Relaxed structures: Ba2BiTaO6

In Ba2BiTaO6 at 6 GPa, every Bi atom was replaced by Sb or La. Each began in the structure of Ba2BiTaO6, and the atoms and the lattice relaxed at 6 GPa within its symmetry.

Ba2BiTaO6 (R-3), at 6 GPa, relaxed in r2SCAN (VASP):
{"group": "R-3", "cell": {"a": 6.031, "c": 14.463}, "sites": [["Ba", "6c", 0, 0, 0.2509], ["Bi", "3a", 0, 0, 0], ["O", "18f", 0.0294, 0.5727, 0.2452], ["Ta", "3b", 0, 0, 0.5]]}

Ba2BiTaO6 (R-3), at 6 GPa, relaxed in rSCAN (VASP):
{"group": "R-3", "cell": {"a": 6.022, "c": 14.445}, "sites": [["Ba", "6c", 0, 0, 0.2509], ["Bi", "3a", 0, 0, 0], ["O", "18f", 0.0292, 0.5726, 0.2452], ["Ta", "3b", 0, 0, 0.5]]}

Ba2SbTaO6 (R-3), at 6 GPa, relaxed in r2SCAN (VASP):
{"group": "R-3", "cell": {"a": 5.962, "c": 14.367}, "sites": [["Ba", "6c", 0, 0, 0.2502], ["O", "18f", 0.0235, 0.5587, 0.246], ["Sb", "3a", 0, 0, 0], ["Ta", "3b", 0, 0, 0.5]]}

Ba2SbTaO6 (R-3), at 6 GPa, relaxed in PBEsol (GPAW):
{"group": "R-3", "cell": {"a": 5.95, "c": 14.263}, "sites": [["Ba", "6c", 0, 0, 0.2503], ["O", "18f", 0.0239, 0.5632, 0.2464], ["Sb", "3a", 0, 0, 0], ["Ta", "3b", 0, 0, 0.5]]}

Ba2LaTaO6 (R-3), at 6 GPa, relaxed in r2SCAN (VASP):
{"group": "R-3", "cell": {"a": 6.086, "c": 14.526}, "sites": [["Ba", "6c", 0, 0, 0.2519], ["La", "3a", 0, 0, 0], ["O", "18f", 0.0331, 0.5806, 0.2451], ["Ta", "3b", 0, 0, 0.5]]}

Ba2LaTaO6 (R-3), at 6 GPa, relaxed in PBEsol (GPAW):
{"group": "R-3", "cell": {"a": 6.069, "c": 14.409}, "sites": [["Ba", "6c", 0, 0, 0.2524], ["La", "3a", 0, 0, 0], ["O", "18f", 0.0331, 0.5829, 0.2457], ["Ta", "3b", 0, 0, 0.5]]}

Ba2LaTaO6 (R-3), at 6 GPa, relaxed in rSCAN (VASP):
{"group": "R-3", "cell": {"a": 6.08, "c": 14.505}, "sites": [["Ba", "6c", 0, 0, 0.2519], ["La", "3a", 0, 0, 0], ["O", "18f", 0.0332, 0.581, 0.2452], ["Ta", "3b", 0, 0, 0.5]]}
